Relaxed structures: FeCo4Ni8

In FeCo4Ni8 at 8 GPa, every Ni atom was replaced by Mn, Cu, Pd or Pt. Each began in the structure of FeCo4Ni8, and the atoms and the lattice relaxed at 8 GPa within its symmetry.

FeCo4Mn8 (C2/m), at 8 GPa, spin-polarized, relaxed in PBEsol (doubtful):
{"group": "C2/m", "cell": {"a": 7.622, "b": 3.419, "c": 9.969, "beta": 94.18}, "sites": [["Co", "4i", 0.1132, 0.5, 0.1525], ["Co", "4i", 0.1548, 0, 0.5391], ["Fe", "2a", 0, 0, 0], ["Mn", "4i", 0.0398, 0.5, 0.3841], ["Mn", "4i", 0.0769, 0, 0.77], ["Mn", "4i", 0.1929, 0.5, 0.9236], ["Mn", "4i", 0.23, 0, 0.3072]]}

FeCo4Cu8 (C2/m), at 8 GPa, spin-polarized, relaxed in PBEsol:
{"group": "C2/m", "cell": {"a": 7.871, "b": 3.441, "c": 10.241, "beta": 95.07}, "sites": [["Co", "4i", 0.1066, 0.5, 0.1478], ["Co", "4i", 0.1561, 0, 0.5329], ["Cu", "4i", 0.0355, 0.5, 0.3832], ["Cu", "4i", 0.0829, 0, 0.7684], ["Cu", "4i", 0.1964, 0.5, 0.9223], ["Cu", "4i", 0.2268, 0, 0.3069], ["Fe", "2a", 0, 0, 0]]}

FeCo4Cu8 (C2/m), at 8 GPa, spin-polarized, relaxed in r2SCAN:
{"group": "C2/m", "cell": {"a": 8.004, "b": 3.371, "c": 10.558, "beta": 94.2}, "sites": [["Co", "4i", 0.109, 0.5, 0.1511], ["Co", "4i", 0.1568, 0, 0.5326], ["Cu", "4i", 0.0346, 0.5, 0.3847], ["Cu", "4i", 0.0805, 0, 0.7666], ["Cu", "4i", 0.1963, 0.5, 0.9214], ["Cu", "4i", 0.2273, 0, 0.3072], ["Fe", "2a", 0, 0, 0]]}

FeCo4Pd8 (C2/m), at 8 GPa, spin-polarized, relaxed in PBEsol:
{"group": "C2/m", "cell": {"a": 8.302, "b": 3.709, "c": 10.839, "beta": 94.43}, "sites": [["Co", "4i", 0.114, 0.5, 0.1515], ["Co", "4i", 0.1554, 0, 0.5358], ["Fe", "2a", 0, 0, 0], ["Pd", "4i", 0.0442, 0.5, 0.3882], ["Pd", "4i", 0.0735, 0, 0.7735], ["Pd", "4i", 0.1905, 0.5, 0.9259], ["Pd", "4i", 0.2344, 0, 0.3119]]}

FeCo4Pd8 (C2/m), at 8 GPa, spin-polarized, relaxed in r2SCAN:
{"group": "C2/m", "cell": {"a": 8.334, "b": 3.778, "c": 10.929, "beta": 94.25}, "sites": [["Co", "4i", 0.1147, 0.5, 0.1513], ["Co", "4i", 0.154, 0, 0.5366], ["Fe", "2a", 0, 0, 0], ["Pd", "4i", 0.0434, 0.5, 0.3875], ["Pd", "4i", 0.0748, 0, 0.7739], ["Pd", "4i", 0.1897, 0.5, 0.9259], ["Pd", "4i", 0.2333, 0, 0.3118]]}

FeCo4Pt8 (C2/m), at 8 GPa, spin-polarized, relaxed in PBEsol:
{"group": "C2/m", "cell": {"a": 8.372, "b": 3.752, "c": 10.935, "beta": 94.47}, "sites": [["Co", "4i", 0.1155, 0.5, 0.152], ["Co", "4i", 0.1533, 0, 0.5365], ["Fe", "2a", 0, 0, 0], ["Pt", "4i", 0.0451, 0.5, 0.3884], ["Pt", "4i", 0.0729, 0, 0.7741], ["Pt", "4i", 0.1893, 0.5, 0.9265], ["Pt", "4i", 0.2351, 0, 0.3128]]}

FeCo4Pt8 (C2/m), at 8 GPa, spin-polarized, relaxed in r2SCAN:
{"group": "C2/m", "cell": {"a": 8.415, "b": 3.8, "c": 11.032, "beta": 94.22}, "sites": [["Co", "4i", 0.1162, 0.5, 0.1521], ["Co", "4i", 0.1534, 0, 0.5378], ["Fe", "2a", 0, 0, 0], ["Pt", "4i", 0.0439, 0.5, 0.3879], ["Pt", "4i", 0.0736, 0, 0.7742], ["Pt", "4i", 0.1887, 0.5, 0.9263], ["Pt", "4i", 0.2341, 0, 0.3136]]}
